Relaxed structures: LaIrH6

In LaIrH6, one La atom in 4 was replaced by Sc, Ce or Hf. All runs used one cell of 32 atoms, in which the atoms and the lattice relaxed.

Sc substituting for La in LaIrH6 (R-3m), 1 in 4, relaxed in PBEsol (VASP):
32
Lattice="0.0611 -5.2732 -3.8812 -4.5789 2.6432 -3.819 4.6001 2.5849 -3.8828" pbc="T T T"
H 1.246 -0.718 -8.687
H -1.007 -0.641 -8.695
H 0.054 1.199 -8.69
Sc 4.229 -2.443 -7.508
H -3.473 -0.894 -6.794
H 1.196 -0.688 -6.759
H -0.964 3.448 -6.794
H -2.295 -2.614 -6.659
H 1.121 3.308 -6.671
H 2.284 -2.41 -6.562
H 3.23 -0.772 -6.556
H -1.229 -0.731 -6.644
H 0.021 1.434 -6.64
Ir 0.022 -0.012 -5.809
Ir -2.161 -3.99 -5.734
H -3.274 0.681 -5.094
H -2.23 2.498 -5.088
H 0.05 -1.452 -4.976
H 1.282 0.682 -4.972
H 1.17 -3.55 -4.867
H -0.892 -3.299 -4.889
H -1.172 0.676 -4.873
H 3.666 0.769 -4.867
H 2.407 2.419 -4.898
La -2.26 -1.297 -3.86
La 2.325 -1.341 -3.873
La -0.006 2.605 -3.863
H 0.029 -1.344 -2.942
H 1.175 0.646 -2.937
H -1.057 0.612 -2.83
Ir 0.026 -2.716 -2.006
Ir 2.365 1.336 -2.007

Sc substituting for La in LaIrH6 (R-3m), 1 in 4, relaxed in r2SCAN (VASP):
32
Lattice="0.079 -5.3137 -3.9525 -4.6944 2.7094 -3.9321 4.6718 2.6054 -3.9752" pbc="T T T"
Ir 2.49 -1.402 -9.812
H 1.258 -0.701 -8.963
H -1.088 -0.637 -8.904
H 0.031 1.345 -8.853
La -2.323 1.355 -7.888
Sc 4.168 -2.412 -7.714
H -3.681 -0.94 -6.957
H 1.088 -0.599 -7.024
H -1.051 3.605 -6.997
H 1.213 3.358 -6.853
H -2.259 -2.66 -6.784
H -1.282 -0.658 -6.757
H -0.051 1.475 -6.733
H 2.263 -2.432 -6.636
H 3.257 -0.714 -6.599
Ir 0.005 0.013 -5.949
H -3.298 0.655 -5.345
H -2.225 2.565 -5.306
H 0.089 -1.443 -5.164
H 1.298 0.655 -5.14
H 3.883 0.866 -4.979
H 2.356 2.484 -4.999
H 1.243 -3.679 -4.948
H -0.977 -3.29 -4.938
H -1.096 0.637 -4.882
La -0.041 2.652 -3.961
La -2.314 -1.275 -3.947
H 0.031 -1.445 -3.082
H 1.234 0.69 -3.03
H -1.065 0.627 -2.808
Ir 2.402 1.348 -2.062
Ir 0.039 -2.736 -2.047

Ce substituting for La in LaIrH6 (R-3m), 1 in 4, spin-polarized, relaxed in PBEsol (VASP):
{"group": "R-3m", "cell": {"a": 9.208, "c": 11.594}, "sites": [["Ce", "3a", 0, 0, 0], ["H", "18h", 0.0783, 0.1566, 0.7568], ["H", "18h", 0.0886, 0.1771, 0.5762], ["H", "36i", 0.0099, 0.2528, 0.0897], ["Ir", "3b", 0, 0, 0.5], ["Ir", "9d", 0, 0.5, 0.5], ["La", "9e", 0, 0.5, 0]]}

Ce substituting for La in LaIrH6 (R-3m), 1 in 4, spin-polarized, relaxed in r2SCAN (VASP):
{"group": "R-3m", "cell": {"a": 9.317, "c": 11.89}, "sites": [["Ce", "3a", 0, 0, 0], ["H", "18h", 0.0809, 0.1619, 0.7567], ["H", "18h", 0.0862, 0.1724, 0.5757], ["H", "36i", 0.0055, 0.2511, 0.0906], ["Ir", "3b", 0, 0, 0.5], ["Ir", "9d", 0, 0.5, 0.5], ["La", "9e", 0, 0.5, 0]]}

Hf substituting for La in LaIrH6 (R-3m), 1 in 4, spin-polarized, relaxed in PBEsol (VASP):
{"group": "R-3m", "cell": {"a": 8.991, "c": 11.576}, "sites": [["H", "18h", 0.0824, 0.1648, 0.7452], ["H", "18h", 0.0921, 0.1841, 0.5728], ["H", "36i", 0.0149, 0.2344, 0.0902], ["Hf", "3a", 0, 0, 0], ["Ir", "3b", 0, 0, 0.5], ["Ir", "9d", 0, 0.5, 0.5], ["La", "9e", 0, 0.5, 0]]}
